Relaxed structures: Ti2GaN

The amount of In in Ti2GaN was varied, by putting it in place of one Ti atom in cells of 72, 32 and 8 atoms. In each cell the atoms and the lattice relaxed.

Ti2GaN (P63/mmc), relaxed in rev-vdW-DF2 (VASP):
{"group": "P6_3/mmc", "cell": {"a": 3.0, "c": 13.231}, "sites": [["Ga", "2c", "1/3", "2/3", 0.25], ["N", "2a", 0, 0, 0], ["Ti", "4f", "1/3", "2/3", 0.5871]]}

Ti2GaN (P63/mmc), relaxed in r2SCAN+D3(BJ)-ATM (our DFT code):
{"group": "P6_3/mmc", "cell": {"a": 2.987, "c": 13.21}, "sites": [["Ga", "2c", "1/3", "2/3", 0.25], ["N", "2a", 0, 0, 0], ["Ti", "4f", "1/3", "2/3", 0.5873]]}

In substituting for Ti in Ti2GaN (P63/mmc), 2.78% In, relaxed in r2SCAN (our DFT code):
{"group": "P3m1", "cell": {"a": 9.015, "c": 13.297}, "sites": [["Ga", "1a", 0, 0, 0.2498], ["Ga", "1b", "1/3", "2/3", 0.2497], ["Ga", "1c", "2/3", "1/3", 0.2471], ["Ga", "3d", 0.1064, 0.5532, 0.7486], ["Ga", "3d", 0.1316, 0.2632, 0.7563], ["Ga", "3d", 0.4441, 0.2221, 0.7493], ["Ga", "6e", 0.001, 0.3332, 0.2497], ["In", "1a", 0, 0, 0.6299], ["N", "3d", 0.2217, 0.1109, 0.9991], ["N", "3d", 0.2219, 0.4438, 0.4986], ["N", "3d", 0.2224, 0.4448, 0.001], ["N", "3d", 0.2278, 0.1139, 0.4944], ["N", "3d", 0.5558, 0.1115, 0.4977], ["N", "3d", 0.556, 0.1119, 0.0014], ["Ti", "1a", 0, 0, 0.9117], ["Ti", "1b", "1/3", "2/3", 0.5856], ["Ti", "1b", "1/3", "2/3", 0.912], ["Ti", "1c", "2/3", "1/3", 0.586], ["Ti", "1c", "2/3", "1/3", 0.9126], ["Ti", "3d", 0.11, 0.22, 0.4134], ["Ti", "3d", 0.1107, 0.2213, 0.0867], ["Ti", "3d", 0.1117, 0.5558, 0.4124], ["Ti", "3d", 0.1118, 0.5559, 0.0873], ["Ti", "3d", 0.4435, 0.2217, 0.0869], ["Ti", "3d", 0.4487, 0.2243, 0.4105], ["Ti", "6e", 0.3328, 0.0015, 0.5833], ["Ti", "6e", 0.3354, 0.001, 0.9145]]}

In substituting for Ti in Ti2GaN (P63/mmc), 2.78% In, relaxed in PBEsol (our DFT code):
{"group": "P3m1", "cell": {"a": 8.956, "c": 13.232}, "sites": [["Ga", "1a", 0, 0, 0.2497], ["Ga", "1b", "1/3", "2/3", 0.2495], ["Ga", "1c", "2/3", "1/3", 0.2472], ["Ga", "3d", 0.1075, 0.5537, 0.7486], ["Ga", "3d", 0.1303, 0.2605, 0.7567], ["Ga", "3d", 0.444, 0.222, 0.7494], ["Ga", "6e", 0.0007, 0.3333, 0.2497], ["In", "1a", 0, 0, 0.6276], ["N", "3d", 0.2217, 0.1109, 0.9994], ["N", "3d", 0.2218, 0.4437, 0.4985], ["N", "3d", 0.2223, 0.4447, 0.0008], ["N", "3d", 0.2274, 0.1137, 0.4944], ["N", "3d", 0.5558, 0.1115, 0.4979], ["N", "3d", 0.556, 0.1119, 0.0013], ["Ti", "1a", 0, 0, 0.9125], ["Ti", "1b", "1/3", "2/3", 0.5849], ["Ti", "1b", "1/3", "2/3", 0.9128], ["Ti", "1c", "2/3", "1/3", 0.5856], ["Ti", "1c", "2/3", "1/3", 0.9132], ["Ti", "3d", 0.1102, 0.2204, 0.4134], ["Ti", "3d", 0.1108, 0.2215, 0.0863], ["Ti", "3d", 0.1116, 0.5558, 0.0867], ["Ti", "3d", 0.1116, 0.5558, 0.4128], ["Ti", "3d", 0.4436, 0.2218, 0.0865], ["Ti", "3d", 0.4488, 0.2244, 0.411], ["Ti", "6e", 0.3325, 0.0013, 0.5829], ["Ti", "6e", 0.3352, 0.001, 0.915]]}

In substituting for Ti in Ti2GaN (P63/mmc), 2.78% In, relaxed in r2SCAN+D3(BJ)-ATM (our DFT code):
{"group": "P3m1", "cell": {"a": 8.985, "c": 13.256}, "sites": [["Ga", "1a", 0, 0, 0.2497], ["Ga", "1b", "1/3", "2/3", 0.2497], ["Ga", "1c", "2/3", "1/3", 0.2472], ["Ga", "3d", 0.1064, 0.5532, 0.7486], ["Ga", "3d", 0.1314, 0.2629, 0.7562], ["Ga", "3d", 0.4441, 0.222, 0.7494], ["Ga", "6e", 0.001, 0.3332, 0.2497], ["In", "1a", 0, 0, 0.6294], ["N", "3d", 0.2217, 0.1109, 0.9991], ["N", "3d", 0.2219, 0.4438, 0.4986], ["N", "3d", 0.2224, 0.4448, 0.0009], ["N", "3d", 0.2274, 0.1137, 0.4946], ["N", "3d", 0.5558, 0.1115, 0.4977], ["N", "3d", 0.556, 0.1119, 0.0014], ["Ti", "1a", 0, 0, 0.9114], ["Ti", "1b", "1/3", "2/3", 0.5859], ["Ti", "1b", "1/3", "2/3", 0.9117], ["Ti", "1c", "2/3", "1/3", 0.5862], ["Ti", "1c", "2/3", "1/3", 0.9124], ["Ti", "3d", 0.1101, 0.2201, 0.4131], ["Ti", "3d", 0.1107, 0.2213, 0.0869], ["Ti", "3d", 0.1117, 0.5558, 0.4121], ["Ti", "3d", 0.1118, 0.5559, 0.0875], ["Ti", "3d", 0.4435, 0.2217, 0.0871], ["Ti", "3d", 0.4485, 0.2243, 0.4103], ["Ti", "6e", 0.3328, 0.0014, 0.5836], ["Ti", "6e", 0.3354, 0.001, 0.9143]]}

In substituting for Ti in Ti2GaN (P63/mmc), 2.78% In, relaxed in HISS (our DFT code):
{"group": "P3m1", "cell": {"a": 8.93, "c": 13.243}, "sites": [["Ga", "1a", 0, 0, 0.2507], ["Ga", "1b", "1/3", "2/3", 0.2499], ["Ga", "1c", "2/3", "1/3", 0.2465], ["Ga", "3d", 0.1069, 0.5534, 0.7487], ["Ga", "3d", 0.1296, 0.2592, 0.7564], ["Ga", "3d", 0.4433, 0.2217, 0.7491], ["Ga", "6e", 0.0009, 0.3331, 0.2498], ["In", "1a", 0, 0, 0.6277], ["N", "3d", 0.2217, 0.1109, 0.9991], ["N", "3d", 0.2223, 0.4445, 0.4988], ["N", "3d", 0.2224, 0.4448, 0.0012], ["N", "3d", 0.2289, 0.1145, 0.4944], ["N", "3d", 0.5559, 0.1119, 0.0013], ["N", "3d", 0.5559, 0.1119, 0.4974], ["Ti", "1a", 0, 0, 0.9115], ["Ti", "1b", "1/3", "2/3", 0.585], ["Ti", "1b", "1/3", "2/3", 0.9122], ["Ti", "1c", "2/3", "1/3", 0.5857], ["Ti", "1c", "2/3", "1/3", 0.9124], ["Ti", "3d", 0.1101, 0.2202, 0.4146], ["Ti", "3d", 0.1104, 0.2207, 0.0868], ["Ti", "3d", 0.1115, 0.5557, 0.4131], ["Ti", "3d", 0.1118, 0.5559, 0.0871], ["Ti", "3d", 0.4433, 0.2217, 0.0863], ["Ti", "3d", 0.4495, 0.2248, 0.4107], ["Ti", "6e", 0.3327, 0.0012, 0.5827], ["Ti", "6e", 0.3353, 0.0008, 0.9147]]}

In substituting for Ti in Ti2GaN (P63/mmc), 2.78% In, relaxed in HSE06 (our DFT code):
{"group": "P3m1", "cell": {"a": 8.969, "c": 13.302}, "sites": [["Ga", "1a", 0, 0, 0.2505], ["Ga", "1b", "1/3", "2/3", 0.2498], ["Ga", "1c", "2/3", "1/3", 0.2467], ["Ga", "3d", 0.1075, 0.5537, 0.7487], ["Ga", "3d", 0.1294, 0.2587, 0.7566], ["Ga", "3d", 0.4436, 0.2218, 0.7491], ["Ga", "6e", 0.0008, 0.3332, 0.2498], ["In", "1a", 0, 0, 0.6272], ["N", "3d", 0.2217, 0.1108, 0.9992], ["N", "3d", 0.2221, 0.4442, 0.4987], ["N", "3d", 0.2224, 0.4447, 0.0011], ["N", "3d", 0.2286, 0.1143, 0.4944], ["N", "3d", 0.5559, 0.1118, 0.4976], ["N", "3d", 0.5559, 0.1118, 0.0013], ["Ti", "1a", 0, 0, 0.9122], ["Ti", "1b", "1/3", "2/3", 0.5846], ["Ti", "1b", "1/3", "2/3", 0.9128], ["Ti", "1c", "2/3", "1/3", 0.5854], ["Ti", "1c", "2/3", "1/3", 0.9129], ["Ti", "3d", 0.1102, 0.2203, 0.4146], ["Ti", "3d", 0.1105, 0.221, 0.0864], ["Ti", "3d", 0.1116, 0.5558, 0.4133], ["Ti", "3d", 0.1117, 0.5559, 0.0867], ["Ti", "3d", 0.4434, 0.2217, 0.0861], ["Ti", "3d", 0.4495, 0.2247, 0.4111], ["Ti", "6e", 0.3326, 0.0012, 0.5824], ["Ti", "6e", 0.3352, 0.0008, 0.915]]}

In substituting for Ti in Ti2GaN (P63/mmc), 6.25% In, relaxed in r2SCAN (our DFT code):
{"group": "P3m1", "cell": {"a": 6.027, "c": 13.366}, "sites": [["Ga", "1a", 0, 0, 0.2487], ["Ga", "1c", "2/3", "1/3", 0.7483], ["Ga", "3d", 0.0035, 0.5018, 0.2484], ["Ga", "3d", 0.1842, 0.3684, 0.7568], ["In", "1a", 0, 0, 0.6199], ["N", "1b", "1/3", "2/3", 0.0022], ["N", "1b", "1/3", "2/3", 0.497], ["N", "3d", 0.3333, 0.1666, 0.0009], ["N", "3d", 0.3402, 0.1701, 0.4922], ["Ti", "1a", 0, 0, 0.9138], ["Ti", "1c", "2/3", "1/3", 0.088], ["Ti", "1c", "2/3", "1/3", 0.4069], ["Ti", "3d", 0.1663, 0.3326, 0.4114], ["Ti", "3d", 0.1664, 0.3328, 0.0866], ["Ti", "3d", 0.5013, 0.0027, 0.9155], ["Ti", "3d", 0.5016, 0.0031, 0.58]]}

In substituting for Ti in Ti2GaN (P63/mmc), 6.25% In, relaxed in PBEsol (our DFT code):
{"group": "P3m1", "cell": {"a": 5.986, "c": 13.306}, "sites": [["Ga", "1a", 0, 0, 0.2487], ["Ga", "1c", "2/3", "1/3", 0.7484], ["Ga", "3d", 0.003, 0.5015, 0.2483], ["Ga", "3d", 0.1832, 0.3664, 0.7572], ["In", "1a", 0, 0, 0.6189], ["N", "1b", "1/3", "2/3", 0.002], ["N", "1b", "1/3", "2/3", 0.4968], ["N", "3d", 0.3333, 0.1666, 0.0011], ["N", "3d", 0.3397, 0.1699, 0.4921], ["Ti", "1a", 0, 0, 0.9146], ["Ti", "1c", "2/3", "1/3", 0.0874], ["Ti", "1c", "2/3", "1/3", 0.4074], ["Ti", "3d", 0.1664, 0.3329, 0.4115], ["Ti", "3d", 0.1664, 0.3329, 0.0863], ["Ti", "3d", 0.5012, 0.0024, 0.916], ["Ti", "3d", 0.5015, 0.003, 0.5794]]}

In substituting for Ti in Ti2GaN (P63/mmc), 6.25% In, relaxed in r2SCAN+D3(BJ)-ATM (our DFT code):
{"group": "P3m1", "cell": {"a": 6.006, "c": 13.326}, "sites": [["Ga", "1a", 0, 0, 0.2487], ["Ga", "1c", "2/3", "1/3", 0.7483], ["Ga", "3d", 0.0034, 0.5017, 0.2484], ["Ga", "3d", 0.184, 0.3679, 0.7567], ["In", "1a", 0, 0, 0.6196], ["N", "1b", "1/3", "2/3", 0.0021], ["N", "1b", "1/3", "2/3", 0.4969], ["N", "3d", 0.3332, 0.1666, 0.0009], ["N", "3d", 0.3398, 0.1699, 0.4923], ["Ti", "1a", 0, 0, 0.9135], ["Ti", "1c", "2/3", "1/3", 0.0881], ["Ti", "1c", "2/3", "1/3", 0.4069], ["Ti", "3d", 0.1663, 0.3326, 0.411], ["Ti", "3d", 0.1664, 0.3327, 0.0869], ["Ti", "3d", 0.5013, 0.0026, 0.9152], ["Ti", "3d", 0.5015, 0.003, 0.5804]]}

In substituting for Ti in Ti2GaN (P63/mmc), 6.25% In, relaxed in HSE06 (our DFT code):
{"group": "P3m1", "cell": {"a": 5.999, "c": 13.366}, "sites": [["Ga", "1a", 0, 0, 0.2492], ["Ga", "1c", "2/3", "1/3", 0.7477], ["Ga", "3d", 0.0033, 0.5016, 0.2486], ["Ga", "3d", 0.1822, 0.3643, 0.7571], ["In", "1a", 0, 0, 0.6185], ["N", "1b", "1/3", "2/3", 0.0022], ["N", "1b", "1/3", "2/3", 0.4972], ["N", "3d", 0.3333, 0.1666, 0.0011], ["N", "3d", 0.3408, 0.1704, 0.4921], ["Ti", "1a", 0, 0, 0.9141], ["Ti", "1c", "2/3", "1/3", 0.0876], ["Ti", "1c", "2/3", "1/3", 0.4075], ["Ti", "3d", 0.1664, 0.3328, 0.0862], ["Ti", "3d", 0.1666, 0.3331, 0.4126], ["Ti", "3d", 0.5014, 0.0027, 0.9159], ["Ti", "3d", 0.5014, 0.0028, 0.5784]]}

In substituting for Ti in Ti2GaN (P63/mmc), 25% In, relaxed in r2SCAN (our DFT code):
8
Lattice="3.0638 0 0 -1.5319 2.6533 0 0 0 15.1468" pbc="T T T"
N 0 0 0.197
Ti 1.532 0.884 1.317
Ga 0 1.769 3.47
Ti 1.532 0.884 5.754
N 0 0 6.454
In 0 1.769 9.515
Ga 1.532 0.884 12.081
Ti 0 1.769 14.225

In substituting for Ti in Ti2GaN (P63/mmc), 25% In, relaxed in PBEsol (our DFT code):
8
Lattice="3.0402 0 0 -1.5201 2.6329 0 0 0 14.8401" pbc="T T T"
N 0 0 0.184
Ti 1.52 0.878 1.297
Ga 0 1.755 3.442
Ti 1.52 0.878 5.696
N 0 0 6.431
In 0 1.755 9.198
Ga 1.52 0.878 11.778
Ti 0 1.755 13.915

In substituting for Ti in Ti2GaN (P63/mmc), 25% In, relaxed in rev-vdW-DF2 (VASP):
8
Lattice="3.0688 0 0 -1.5344 2.6577 0 0 0 14.9214" pbc="T T T"
N 0 0 0.194
Ti 1.534 0.886 1.313
Ga 0 1.772 3.459
Ti 1.534 0.886 5.717
N 0 0 6.454
In 0 1.772 9.235
Ga 1.534 0.886 11.856
Ti 0 1.772 13.999

In substituting for Ti in Ti2GaN (P63/mmc), 25% In, relaxed in r2SCAN+D3(BJ)-ATM (our DFT code):
8
Lattice="3.0489 0 0 -1.5245 2.6405 0 0 0 14.9945" pbc="T T T"
N 0 0 0.191
Ti 1.524 0.88 1.316
Ga 0 1.76 3.458
Ti 1.524 0.88 5.726
N 0 0 6.446
In 0 1.76 9.358
Ga 1.524 0.88 11.926
Ti 0 1.76 14.059

In substituting for Ti in Ti2GaN (P63/mmc), 25% In, relaxed in HISS (our DFT code):
8
Lattice="3.0489 0 0 -1.5244 2.6404 0 0 0 15.2436" pbc="T T T"
N 0 0 0.205
Ti 1.524 0.88 1.303
Ga 0 1.76 3.452
Ti 1.524 0.88 5.751
N 0 0 6.412
In 0 1.76 9.67
Ga 1.524 0.88 12.204
Ti 0 1.76 14.356

In substituting for Ti in Ti2GaN (P63/mmc), 25% In, relaxed in HSE06 (our DFT code):
8
Lattice="3.0618 0 0 -1.5309 2.6516 0 0 0 15.281" pbc="T T T"
N 0 0 0.205
Ti 1.531 0.884 1.304
Ga 0 1.768 3.466
Ti 1.531 0.884 5.768
N 0 0 6.441
In 0 1.768 9.676
Ga 1.531 0.884 12.23
Ti 0 1.768 14.393
